Relaxed structures: Ba2GeO2Te2

Films of Ba2GeO2Te2 were cut with (010) or (110) faces. Each has the bulk's composition, and bare surfaces. Indices refer to the conventional cell of the ordered crystal (P21/m). The in-plane lattice was held at the bulk's, and all atoms relaxed.

The (010) surface of Ba2GeO2Te2 (P21/m), 12.8 Å film, relaxed in PBEsol:
28
Lattice="8.1724 -0.0001 0 -1.9658 6.804 0 0 0 25.3664" pbc="T T F"
Te 3.977 2.216 6.462
Te -0.394 1.797 7.27
Ba 5.922 5.156 7.423
O 0.091 6.086 7.68
Ge 2.079 1.05 7.773
Ba 1.747 4.35 8.425
O 3.936 5.659 8.972
O 2.469 1.557 9.449
Ba 5.048 1.364 9.806
Ge 4.38 5.355 10.685
Te 6.702 4.211 10.833
O 6.781 0.133 11.393
Ba 1.052 0.999 11.424
Te 2.091 4.81 11.8
Te 4.116 1.994 13.566
Ba 5.154 5.804 13.942
O -0.574 6.671 13.973
Te -0.496 2.593 14.533
Ge 1.826 1.449 14.682
Ba 1.159 5.44 15.561
O 3.737 5.247 15.918
O 2.271 1.144 16.394
Ba 4.459 2.454 16.941
Ge 4.128 5.754 17.593
O 6.116 0.718 17.687
Ba 0.285 1.648 17.944
Te 6.601 5.006 18.096
Te 2.229 4.587 18.904

The (110) surface of Ba2GeO2Te2 (P21/m), 9.3 Å film, relaxed in PBEsol:
28
Lattice="8.1724 -0.0001 0 -1.9658 9.3235 0 0 0 21.6015" pbc="T T F"
O -0.636 8.456 6.753
Ba 0.944 6.497 6.859
Ba 5.047 8.047 6.946
Te 1.842 3.359 7.412
Te 6.246 4.702 7.695
O 3.261 6.542 8.014
Ge 3.73 4.822 8.306
Ge 0.014 9.108 8.295
Te 4.4 0.712 8.39
O 0.301 7.512 9.158
Te 8.005 0.664 9.423
O 3.743 4.684 10.115
Ba 2.378 7.001 10.574
Ba 5.689 3.108 10.805
Ba 6.724 6.821 10.797
Ba 1.863 2.929 11.027
O 0.498 5.246 11.487
Te 4.408 9.265 12.178
O 3.94 2.418 12.444
Te -0.159 9.217 13.212
Ge 4.227 0.821 13.307
Ge 0.511 5.108 13.296
O 0.98 3.387 13.588
Te 6.167 5.227 13.906
Te 2.399 6.571 14.189
Ba 7.366 1.882 14.655
Ba 3.297 3.433 14.742
O 4.877 1.473 14.848
